Al2InB3P3Sb3 (P31m)

Al2InB3P3Sb3 was modelled from InGaPSb (Cm; itself made from InSb by substitution) by replacing Ga by B, then replacing 66.7% of the In by Al in an ordered pattern.

How was it computed?
Structure relaxed by HSE06 in the program VASP. Relaxed separately: r2SCAN (VASP) and the machine-learned potential PET-OMAD-S.

Computing times, on virtual CPUs of a shared Intel Xeon server
Method | k-points | One run
HSE06 (VASP) | 2×2×2 | 8 min on 1 CPU
r2SCAN (VASP) | 4×5×5 | 5.1 min on 1 CPU
PET-OMAD-S | n/a | under 1 s on 1 CPU
One run is the wall time to compute the 12-atom cell from scratch, at fixed geometry with those k-points, plus any analysis of its bands, orbitals and charges, which differs between methods. Semilocal runs correct the energies, forces and stresses of HSE06 (VASP) for a coarse k-mesh, and a single run's time leaves them out.

Spin-orbit coupling is left out of the properties listed below, though the crystal holds Sb. The formation energy's elemental references include orthorhombic P. The HSE06 k-mesh is coarse, which can put its gap about 0.1 eV off.

Where are the atoms?
{"space_group": "P31m (No. 157)", "abc_angstrom": [6.572, 6.572, 6.426], "angles": [90, 90, 120], "sites": [["P", "3c", 0, 0.6504, 0.1767], ["B", "3c", 0, 0.6625, 0.4858], ["Al", "2b", 0.3333, 0.6667, 0.036], ["In", "1a", 0, 0, 0.0208], ["Sb", "2b", 0.3333, 0.6667, 0.6141], ["Sb", "1a", 0, 0, 0.5917]]}

What is known of its stability?
At 0 K, PBEsol in the program VASP finds no imaginary vibration at the zone centre. Its HSE06 energy of mixing from InBPSb and AlBPSb in the P3m1 structure is −5 meV/atom.

What does the calculation predict?
Method | Band gap (eV) | Formation energy (eV/atom) | Volume per atom (Å³) | Bulk modulus (GPa)
HSE06 | 1.23 | −0.082 | 20.03 | 90
r2SCAN | 0.81 | −0.088 | 20.24 | 87
PET-OMAD-S | n/a | −0.003 | 19.88 | 83

In HSE06 the gap is indirect; the valence edge is mainly Sb p and P p.